Fe3NiB2 (Cmcm)

The starting structure is that of Fe2B (I4/mcm), with 1/4 of the Fe replaced by Ni in one ordered arrangement.

VASP relaxed the cell in r2SCAN, with PBE PAW potentials (B, Fe, Ni), a 520 eV cutoff, Gaussian smearing of 0.1 eV. A copy was also relaxed with PBEsol (VASP) and the machine-learned potential PET-OMat-S.

Computing times, on virtual CPUs of a shared Intel Xeon server
Method | k-points | One run
r2SCAN (VASP) | 6×6×7 | not given
r2SCAN (GPAW) | 6×6×7 | 5.6 min on 8 CPUs
PBEsol (VASP) | 6×6×7 | not given
rSCAN (GPAW) | 6×6×7 | 7.7 min on 8 CPUs
PET-OMat-S | n/a | under 1 s on 1 CPU
One run is the wall time to compute the 12-atom cell from scratch, at fixed geometry with those k-points, plus any analysis of its bands, orbitals and charges, which differs between methods.

r2SCAN tends to overstate a metal's moments. Bulk Fe3NiB2 was computed with parallel spins. At its relaxed geometry under PBEsol, the lower of two antiparallel starts ends about 50 meV per magnetic atom higher, and no other order was tried. That test may not hold for r2SCAN, which finds much larger moments.

The crystal is orthorhombic (Cmcm). Its primitive cell in fractional coordinates:
a, b, c = 5.082, 5.082, 4.186 Å; α, β, γ = 90°, 90°, 91.25°
B 0.2434 0.2434 0
B 0.2434 0.2434 0.5
B 0.7566 0.7566 0.5
B 0.7566 0.7566 0
Fe 0.5839 0.4161 0.75
Fe 0.0884 0.5798 0.75
Fe 0.4161 0.5839 0.25
Fe 0.9116 0.4202 0.25
Fe 0.5798 0.0884 0.25
Fe 0.4202 0.9116 0.75
Ni 0.0833 0.9167 0.25
Ni 0.9167 0.0833 0.75

Property | r2SCAN | PBEsol | PET-OMat-S
Formation energy (eV/atom) | −0.229 | −0.342 | −0.279
Spin moment per atom (μB) | 1.20 | 0.90 | n/a
Volume per atom (Å³) | 9.01 | 8.63 | 8.96
Bulk modulus (GPa) | n/a | n/a | 231

It has no band gap in r2SCAN, and the states at the Fermi level are mainly Fe d and Ni d. LDA in the program GPAW has no result, as it didn't converge within the allowed steps.

At 0 K, PET-OMat-S finds no imaginary vibration at the zone centre.